Relaxed structures: ScPd2Cu

In ScPd2Cu, a fraction x of the Sc atoms was replaced by Y. Every composition used one cell of 16 atoms with 4 of these sites, and the atoms and the lattice relaxed.

ScPd2Cu (Fmmm), relaxed in r2SCAN (VASP):
{"group": "Fmmm", "cell": {"a": 5.754, "b": 5.755, "c": 7.361}, "sites": [["Cu", "4b", 0, 0, 0.5], ["Pd", "8f", 0.25, 0.25, 0.25], ["Sc", "4a", 0, 0, 0]]}

ScPd2Cu (Fmmm), relaxed in PBEsol (VASP):
{"group": "Fmmm", "cell": {"a": 5.687, "b": 5.688, "c": 7.347}, "sites": [["Cu", "4b", 0, 0, 0.5], ["Pd", "8f", 0.25, 0.25, 0.25], ["Sc", "4a", 0, 0, 0]]}

YSc3Pd8Cu4 (Immm), relaxed in PBEsol (VASP):
{"group": "Immm", "cell": {"a": 5.732, "b": 7.419, "c": 11.476}, "sites": [["Cu", "2b", 0, 0.5, 0.5], ["Cu", "2d", 0, 0.5, 0], ["Cu", "4i", 0, 0, 0.2499], ["Pd", "16o", 0.2472, 0.2424, 0.373], ["Sc", "2c", 0, 0, 0.5], ["Sc", "4j", 0, 0.5, 0.2534], ["Y", "2a", 0, 0, 0]]}

YScPd4Cu2 (Cmmm), relaxed in r2SCAN (VASP):
{"group": "Cmmm", "cell": {"a": 5.833, "b": 7.526, "c": 5.866}, "sites": [["Cu", "2b", 0, 0.5, 0], ["Cu", "2d", 0, 0, 0.5], ["Pd", "8m", 0.25, 0.25, 0.2595], ["Sc", "2c", 0, 0.5, 0.5], ["Y", "2a", 0, 0, 0]]}

YScPd4Cu2 (Cmmm), relaxed in PBEsol (VASP):
{"group": "Cmmm", "cell": {"a": 5.762, "b": 7.51, "c": 5.788}, "sites": [["Cu", "2b", 0, 0.5, 0], ["Cu", "2d", 0, 0, 0.5], ["Pd", "8m", 0.25, 0.25, 0.2587], ["Sc", "2c", 0, 0.5, 0.5], ["Y", "2a", 0, 0, 0]]}

Y3ScPd8Cu4 (Immm), relaxed in PBEsol (VASP):
{"group": "Immm", "cell": {"a": 5.81, "b": 7.606, "c": 11.62}, "sites": [["Cu", "2a", 0, 0, 0], ["Cu", "2c", 0, 0, 0.5], ["Cu", "4j", 0, 0.5, 0.2483], ["Pd", "16o", 0.2463, 0.2573, 0.1226], ["Sc", "2d", 0, 0.5, 0], ["Y", "2b", 0, 0.5, 0.5], ["Y", "4i", 0, 0, 0.2473]]}

YPd2Cu (Fmmm), relaxed in r2SCAN (VASP):
{"group": "Fmmm", "cell": {"a": 5.914, "b": 5.92, "c": 7.742}, "sites": [["Cu", "4b", 0, 0, 0.5], ["Pd", "8f", 0.25, 0.25, 0.25], ["Y", "4a", 0, 0, 0]]}

YPd2Cu (Fmmm), relaxed in PBEsol (VASP):
{"group": "Fmmm", "cell": {"a": 5.833, "b": 5.84, "c": 7.72}, "sites": [["Cu", "4b", 0, 0, 0.5], ["Pd", "8f", 0.25, 0.25, 0.25], ["Y", "4a", 0, 0, 0]]}
